Computed properties of ZrWGeS6 (P3m1)

This crystal was built from ZrTiSnS6 (P3m1; itself made from SnS2 by substitution) by replacing Sn by Ge, then replacing Ti by W.

We optimised the atoms and lattice with plane-wave r2SCAN+rVV10 in our DFT code, keeping the symmetry. For comparison we relaxed it with rVV10 (our DFT code) and LDA (GPAW).

Computing times, on virtual CPUs of a shared AMD EPYC server
Method | k-points | One run
r2SCAN+rVV10 (our DFT code) | 10×10×2 | 53 s on 1 CPU
rVV10 (our DFT code) | 10×10×2 | 36 s on 1 CPU
LDA (GPAW) | 10×10×2 | not given
TPSS (VASP) | 10×10×2 | not given
MVS (VASP) | 10×10×2 | not given
HSE06 (VASP) | 10×10×2 | not given
One run is the wall time to compute the 9-atom cell from scratch, at fixed geometry with those k-points, plus any analysis of its bands, orbitals and charges, which differs between methods. HSE06 (VASP) takes its exact exchange from every second k-point along each axis.

A machine-learned potential finds that this structure, once disturbed, distorts and gains at least 46 meV per atom. The formation energy's elemental references include the S8 molecule. The density of states is a broadened average over interpolated bands, and can be 20% or more from the value at the Fermi level itself.

The crystal is trigonal (P3m1). Its primitive cell in extended XYZ format, in Å:
9
Lattice="1.7238 0 2.9856 1.7238 0 -2.9856 0 17.4679 0" pbc="T T T"
S 1.724 1.468 -0.995
S 1.724 4.391 0.995
S 1.724 7.138 -0.995
S 1.724 10.121 0.995
S 1.724 13.213 -0.995
S 1.724 16.074 0.995
W 0 0.037 0
Zr 0 11.662 0
Ge 0 5.768 0

Property | Method and value
Formation energy (eV/atom) | r2SCAN+rVV10 gives −0.908, rVV10 gives −0.823, LDA gives −0.888
Volume per atom (Å³) | r2SCAN+rVV10 gives 19.98, rVV10 gives 20.50, LDA gives 18.31
Bulk modulus (GPa) | rVV10 gives 44
Density of states at E_F (states/eV per atom) | r2SCAN+rVV10 gives 0.20, rVV10 gives 0.24, LDA gives 0.22
Shear modulus (GPa) | rVV10 gives 27
Highest phonon at Γ (cm⁻¹) | r2SCAN+rVV10 gives 400, rVV10 gives 371

It has no band gap in r2SCAN+rVV10, and the states at the Fermi level are mainly W d and S p. It has none in HSE06 either.

At 0 K, r2SCAN+rVV10 finds no imaginary vibration at the zone centre.